Relaxed structures: CuInHfO4

In CuInHfO4, one Hf atom in 4 was replaced by Ti, Zr or La. All runs used one cell of 28 atoms, in which the atoms and the lattice relaxed.

CuInHfO4 (Pmc21), relaxed in r2SCAN (our DFT code):
{"group": "Pmc2_1", "cell": {"a": 3.231, "b": 10.014, "c": 5.475}, "sites": [["Cu", "2b", 0.5, 0.464, 0.1374], ["Hf", "2a", 0, 0.2553, 0.4853], ["In", "2b", 0.5, 0.0733, 0.0306], ["O", "2a", 0, 0.0448, 0.3122], ["O", "2a", 0, 0.4326, 0.6142], ["O", "2b", 0.5, 0.1757, 0.6888], ["O", "2b", 0.5, 0.2675, 0.2315]]}

CuInHfO4 (Pmc21), relaxed in PBEsol (our DFT code):
{"group": "Pmc2_1", "cell": {"a": 3.24, "b": 9.897, "c": 5.453}, "sites": [["Cu", "2b", 0.5, 0.4716, 0.156], ["Hf", "2a", 0, 0.2582, 0.4762], ["In", "2b", 0.5, 0.0726, 0.0219], ["O", "2a", 0, 0.0485, 0.2999], ["O", "2a", 0, 0.4289, 0.6456], ["O", "2b", 0.5, 0.1717, 0.6749], ["O", "2b", 0.5, 0.2724, 0.2255]]}

CuInHfO4 (Pmc21), relaxed in SG4 (VASP):
{"group": "Pmc2_1", "cell": {"a": 3.228, "b": 9.919, "c": 5.462}, "sites": [["Cu", "2b", 0.5, 0.4695, 0.1553], ["Hf", "2a", 0, 0.2565, 0.4767], ["In", "2b", 0.5, 0.0723, 0.0222], ["O", "2a", 0, 0.0476, 0.3039], ["O", "2a", 0, 0.4281, 0.6396], ["O", "2b", 0.5, 0.1727, 0.6755], ["O", "2b", 0.5, 0.2707, 0.2268]]}

Ti substituting for Hf in CuInHfO4 (Pmc21), 1 in 4, spin-polarized, relaxed in r2SCAN (our DFT code):
28
Lattice="-3.1749 -0.0301 -5.4721 3.1749 -0.0301 -5.4721 0 -9.9819 -0.0542" pbc="T T T"
Hf 0 -2.601 -10.854
O 0 -0.5 -9.95
O 0 -5.918 -8.763
Ti 0 -7.567 -8.198
O 0 -9.579 -7.275
O -1.53 -7.348 -6.833
O 1.53 -7.348 -6.833
O -1.594 -1.824 -6.542
O 1.594 -1.824 -6.542
Cu -1.609 -5.447 -6.232
Cu 1.609 -5.447 -6.232
O 0 -4.386 -6.126
In -1.584 -9.228 -5.703
In 1.584 -9.228 -5.703
Hf 0 -2.6 -5.429
O 0 -0.446 -4.492
O -1.562 -2.683 -3.997
O 1.562 -2.683 -3.997
O -1.612 -8.226 -3.82
O 1.612 -8.226 -3.82
Cu -1.759 -4.602 -3.465
Cu 1.759 -4.602 -3.465
O 0 -5.57 -3.354
In -1.582 -0.713 -2.913
In 1.582 -0.713 -2.913
Hf 0 -7.374 -2.738
O 0 -9.522 -1.777
O 0 -4.357 -0.542

Ti substituting for Hf in CuInHfO4 (Pmc21), 1 in 4, spin-polarized, relaxed in PBEsol (our DFT code):
28
Lattice="-3.1756 -0.0354 -5.462 3.1756 -0.0354 -5.462 0 -9.9167 -0.0641" pbc="T T T"
Hf 0 -2.618 -10.8
O 0 -0.527 -9.895
O 0 -5.9 -8.819
Ti 0 -7.526 -8.166
O 0 -9.504 -7.238
O -1.526 -7.278 -6.817
O 1.526 -7.278 -6.817
O -1.597 -1.801 -6.486
O 1.597 -1.801 -6.486
Cu -1.602 -5.376 -6.283
Cu 1.602 -5.376 -6.283
O 0 -4.349 -6.207
In -1.584 -9.177 -5.674
In 1.584 -9.177 -5.674
Hf 0 -2.6 -5.399
O 0 -0.47 -4.452
O -1.559 -2.698 -3.969
O 1.559 -2.698 -3.969
O -1.608 -8.192 -3.781
O 1.608 -8.192 -3.781
Cu -1.756 -4.615 -3.542
Cu 1.756 -4.615 -3.542
O 0 -5.535 -3.43
In -1.58 -0.709 -2.879
In 1.58 -0.709 -2.879
Hf 0 -7.314 -2.714
O 0 -9.436 -1.749
O 0 -4.322 -0.639

Zr substituting for Hf in CuInHfO4 (Pmc21), 1 in 4, relaxed in r2SCAN (our DFT code):
28
Lattice="-3.2412 0.0096 -5.4676 3.2412 0.0096 -5.4676 0 -9.9953 0.0173" pbc="T T T"
Hf 0 -2.536 -10.857
O 0 -0.437 -9.899
O 0 -5.634 -8.872
Zr 0 -7.376 -8.084
O 0 -9.532 -7.13
O -1.645 -7.303 -6.699
O 1.645 -7.303 -6.699
O -1.62 -1.735 -6.493
O 1.62 -1.735 -6.493
Cu -1.61 -5.34 -6.221
Cu 1.61 -5.34 -6.221
O 0 -4.301 -6.115
In -1.621 -9.256 -5.612
In 1.621 -9.256 -5.612
Hf 0 -2.536 -5.378
O 0 -0.454 -4.421
O -1.627 -2.674 -3.999
O 1.627 -2.674 -3.999
O -1.614 -8.257 -3.733
O 1.614 -8.257 -3.733
Cu -1.595 -4.642 -3.49
Cu 1.595 -4.642 -3.49
O 0 -5.692 -3.379
In -1.626 -0.72 -2.896
In 1.626 -0.72 -2.896
Hf 0 -7.455 -2.634
O 0 -9.547 -1.676
O 0 -4.323 -0.647

Zr substituting for Hf in CuInHfO4 (Pmc21), 1 in 4, relaxed in PBEsol (our DFT code):
28
Lattice="-3.2548 0.0107 -5.4382 3.2548 0.0107 -5.4382 0 -9.8352 0.0194" pbc="T T T"
Hf 0 -2.528 -10.734
O 0 -0.476 -9.753
O 0 -5.624 -9.062
Zr 0 -7.216 -7.966
O 0 -9.319 -7.004
O -1.653 -7.124 -6.621
O 1.653 -7.124 -6.621
O -1.627 -1.651 -6.363
O 1.627 -1.651 -6.363
Cu -1.613 -5.159 -6.317
Cu 1.613 -5.159 -6.317
O 0 -4.167 -6.315
In -1.63 -9.107 -5.519
In 1.63 -9.107 -5.519
Hf 0 -2.531 -5.288
O 0 -0.493 -4.311
O -1.63 -2.7 -3.942
O 1.63 -2.7 -3.942
O -1.62 -8.169 -3.616
O 1.62 -8.169 -3.616
O 0 -5.641 -3.58
Cu -1.626 -4.682 -3.579
Cu 1.626 -4.682 -3.579
In -1.631 -0.698 -2.821
In 1.631 -0.698 -2.821
Hf 0 -7.286 -2.562
O 0 -9.342 -1.578
O 0 -4.203 -0.847

La substituting for Hf in CuInHfO4 (Pmc21), 1 in 4, relaxed in r2SCAN (our DFT code):
28
Lattice="-3.3094 -0.0072 -5.4234 3.3094 -0.0072 -5.4234 0 -9.7493 -0.0118" pbc="T T T"
Hf 0 -2.751 -10.561
O 0 -0.637 -9.768
O 0 -4.686 -9.334
La 0 -6.817 -8.132
O 0 -9.296 -7.041
O -1.806 -7.124 -6.533
O 1.806 -7.124 -6.533
O -1.642 -1.733 -6.385
O 1.642 -1.733 -6.385
O 0 -4.378 -6.178
Cu -1.788 -5.128 -6.134
Cu 1.788 -5.128 -6.134
In -1.618 -9.128 -5.572
In 1.618 -9.128 -5.572
Hf 0 -2.532 -5.405
O 0 -0.554 -4.369
O -1.566 -2.629 -3.934
O 1.566 -2.629 -3.934
O -1.581 -8.25 -3.659
O 1.581 -8.25 -3.659
O 0 -5.759 -3.502
Cu -1.35 -4.48 -3.435
Cu 1.35 -4.48 -3.435
In -1.661 -0.713 -2.845
In 1.661 -0.713 -2.845
Hf 0 -7.444 -2.52
O 0 -9.41 -1.602
O 0 -4.052 -1.191

La substituting for Hf in CuInHfO4 (Pmc21), 1 in 4, relaxed in PBEsol (our DFT code):
28
Lattice="-3.3072 0.0019 -5.4129 3.3072 0.0019 -5.4129 0 -9.6622 0.0045" pbc="T T T"
Hf 0 -2.716 -10.539
O 0 -0.628 -9.732
O 0 -4.645 -9.346
La 0 -6.735 -8.065
O 0 -9.169 -6.988
O -1.801 -7.02 -6.49
O 1.801 -7.02 -6.49
O -1.638 -1.71 -6.344
O 1.638 -1.71 -6.344
O 0 -4.351 -6.249
Cu -1.794 -5.039 -6.138
Cu 1.794 -5.039 -6.138
In -1.615 -9.035 -5.517
In 1.615 -9.035 -5.517
Hf 0 -2.536 -5.375
O 0 -0.557 -4.34
O -1.567 -2.614 -3.912
O 1.567 -2.614 -3.912
O -1.585 -8.164 -3.599
O 1.585 -8.164 -3.599
O 0 -5.732 -3.583
Cu -1.343 -4.464 -3.494
Cu 1.343 -4.464 -3.494
In -1.66 -0.7 -2.815
In 1.66 -0.7 -2.815
Hf 0 -7.343 -2.467
O 0 -9.308 -1.556
O 0 -4.008 -1.233

La substituting for Hf in CuInHfO4 (Pmc21), 1 in 4, relaxed in SG4 (VASP):
28
Lattice="-3.2978 0.0136 -5.4115 3.2978 0.0136 -5.4115 0 -9.6453 0.0255" pbc="T T T"
Hf 0 -2.679 -10.551
O 0 -0.597 -9.754
O 0 -4.619 -9.376
La 0 -6.688 -8.031
O 0 -9.147 -6.98
O -1.796 -7.007 -6.461
O 1.796 -7.007 -6.461
O -1.631 -1.705 -6.341
O 1.631 -1.705 -6.341
O 0 -4.338 -6.246
Cu -1.813 -5.028 -6.089
Cu 1.813 -5.028 -6.089
In -1.611 -9.014 -5.489
In 1.611 -9.014 -5.489
Hf 0 -2.527 -5.367
O 0 -0.544 -4.351
O -1.569 -2.59 -3.915
O 1.569 -2.59 -3.915
O -1.583 -8.133 -3.57
O 1.583 -8.133 -3.57
O 0 -5.73 -3.557
Cu -1.328 -4.435 -3.469
Cu 1.328 -4.435 -3.469
In -1.66 -0.687 -2.812
In 1.66 -0.687 -2.812
Hf 0 -7.334 -2.441
O 0 -9.299 -1.55
O 0 -3.973 -1.26
